Relaxed structures: CaFeIrP2

Films of CaFeIrP2 with (100) faces were cut to different thicknesses. Each has the bulk's composition, and bare surfaces. The in-plane lattice was held at the bulk's, and all atoms relaxed.

The (100) surface of CaFeIrP2 (I-4m2), 3.9 Å film, spin-polarized, relaxed in PBEsol (our DFT code) (doubtful: the cells may differ in a second way, such as a distortion that only some of them made, so their differences needn't come from the stated change):
10
Lattice="3.8989 0 0 0 9.6828 0 0 0 14.9497" pbc="T T F"
P 1.949 8.537 6.291
Ca 1.949 4.706 6.444
P 1.949 1.221 6.459
Fe 0 7.457 6.604
Ir 0 2.286 6.828
Ir 1.949 7.127 8.122
Fe 1.949 2.616 8.345
P 0 6.063 8.49
Ca 0 9.547 8.506
P 0 3.696 8.659

The (100) surface of CaFeIrP2 (I-4m2), 5.8 Å film, relaxed in PBEsol (our DFT code) (doubtful: the cells may differ in a second way, such as a distortion that only some of them made, so their differences needn't come from the stated change):
15
Lattice="3.8989 0 0 0 9.6828 0 0 0 16.8993" pbc="T T F"
Ca 1.949 4.872 6.157
P 1.949 7.872 6.196
P 1.949 1.509 6.433
Ir 0 2.534 6.605
Fe 0 7.301 6.688
Ca 0 0.031 8.45
Fe 1.949 2.676 8.45
P 0 3.766 8.45
P 0 6.017 8.45
Ir 1.949 7.112 8.45
Fe 0 7.301 10.211
Ir 0 2.534 10.294
P 1.949 1.509 10.466
Ca 1.949 4.872 10.742
P 1.949 7.872 10.703

The (100) surface of CaFeIrP2 (I-4m2), 5.8 Å film, relaxed in r2SCAN (VASP) (doubtful: the cells may differ in a second way, such as a distortion that only some of them made, so their differences needn't come from the stated change):
15
Lattice="3.9225 0 0 0 9.8268 0 0 0 16.8993" pbc="T T F"
Ca 1.961 4.906 6.096
P 1.961 7.868 6.159
P 1.961 1.626 6.41
Ir 0 2.623 6.601
Fe 0 7.403 6.698
Ca 0 0.05 8.45
Fe 1.961 2.769 8.45
P 0 3.852 8.45
P 0 6.09 8.45
Ir 1.961 7.174 8.45
Fe 0 7.403 10.201
Ir 0 2.623 10.299
P 1.961 1.626 10.489
P 1.961 7.868 10.741
Ca 1.961 4.906 10.803

The (100) surface of CaFeIrP2 (I-4m2), 7.8 Å film, relaxed in PBEsol (our DFT code) (doubtful: the cells may differ in a second way, such as a distortion that only some of them made, so their differences needn't come from the stated change):
20
Lattice="3.8989 0 0 0 9.6828 0 0 0 18.849" pbc="T T F"
Ca 1.949 4.801 6.098
P 1.949 7.662 6.136
P 1.949 1.656 6.333
Ir 0 2.65 6.625
Fe 0 7.142 6.69
Ca 0 0.028 8.003
Fe 1.949 2.637 8.486
Ir 1.949 7.192 8.473
P 0 3.74 8.569
P 0 6.065 8.631
P 1.949 1.224 10.218
P 1.949 8.581 10.28
Ir 0 2.351 10.376
Fe 0 7.479 10.363
Ca 1.949 4.869 10.846
Fe 1.949 2.301 12.159
Ir 1.949 7.491 12.224
P 0 6.498 12.516
P 0 2.82 12.713
Ca 0 9.642 12.75

The (100) surface of CaFeIrP2 (I-4m2), 7.8 Å film, relaxed in r2SCAN (VASP) (doubtful: the cells may differ in a second way, such as a distortion that only some of them made, so their differences needn't come from the stated change):
20
Lattice="3.9225 0 0 0 9.8268 0 0 0 18.849" pbc="T T F"
Ca 1.961 4.837 6.054
P 1.961 7.694 6.098
P 1.961 1.746 6.334
Ir 0 2.719 6.647
Fe 0 7.234 6.669
Ca 0 0.028 7.948
Fe 1.961 2.704 8.51
Ir 1.961 7.291 8.452
P 0 3.801 8.603
P 0 6.167 8.636
P 1.961 1.254 10.213
P 1.961 8.714 10.246
Fe 0 7.617 10.339
Ir 0 2.377 10.396
Ca 1.961 4.941 10.901
Fe 1.961 2.321 12.18
Ir 1.961 7.632 12.202
P 0 6.659 12.515
P 0 2.781 12.751
Ca 0 9.75 12.795
